Crystal record: MgTb4Co (F-43m)

The starting structure is Materials Project mp-1208464.

Method
VASP relaxed the atoms and the lattice in PBE, with PBE PAW potentials (Mg, Co, Tb_3), a 520 eV cutoff, Gaussian smearing of 0.1 eV and 4×4×4 k-points along the computed cell's own vectors. The spins are collinear and spin–orbit coupling is left out, so no moment has an orbital part. An atom's moment is the part within a sphere round it, so the atoms' moments needn't add up to the cell's.

Computing times, on virtual CPUs of a shared server
Method | k-points | Work | Runs | Total CPU time
PBE (VASP) | 4×4×4 | 1 cell of 24 atoms, relaxed | 4 | 4.6 h
A total includes any relaxation, mostly from another method's geometry, and further runs for band edges, spin states, other properties or references, whose cells and meshes can differ.

The 4f electrons of Tb are frozen in the core, as in Tb³⁺, so no computed moment includes theirs. By Hund's rules the free ion has 9 μB, from spin and orbit together, and a crystal's field can lower that. The PBE formation energy is against the pure elements, each relaxed by the same method, and has no fitted corrections. In a test on known compounds, such values lay typically 0.05 eV per atom from measured enthalpies, and over 0.18 in one case of ten. It doesn't show whether the crystal is stable against other compounds.

Results
Property | Method and value
Net spin moment of the 24-atom cell, without the 4f electrons of Tb | PBE gives 0.00 μB
Formation energy | PBE gives −0.144 eV/atom
Volume | PBE gives 26.11 Å³ per atom

In PBE the state given has no atom with a moment of 0.1 μB or more, and no gap or one of under 0.1 eV. Its spins started with sizes of 2.5 μB on Co. The crystal was first relaxed from a start with parallel spins, and two other patterns of signs were then tried at that geometry. Both ended with much the same moments as the first. An order that wasn't tried may lie lower. The relaxation kept the symmetry of the atoms and their starting spins. Any distortions of under 0.02 Å were then averaged out.

Structure
The crystal is cubic, F-43m (No. 216), with a = 13.583 Å. These and the sites are of the conventional cell, and the computed one has 24 atoms.

Element | Site | Position | Spin moment in PBE, without the 4f electrons of Tb (μB)
Mg | 16e | 0.1708, 0.1708, 0.6708 | 0.00
Co | 16e | 0.1092, 0.1092, 0.1092 | 0.00
Tb | 24g | 0.0634, 1/4, 1/4 | 0.00
Tb | 24f | 0, 0, 0.3126 | 0.00
Tb | 16e | 0.0942, 0.0942, 0.9058 | 0.00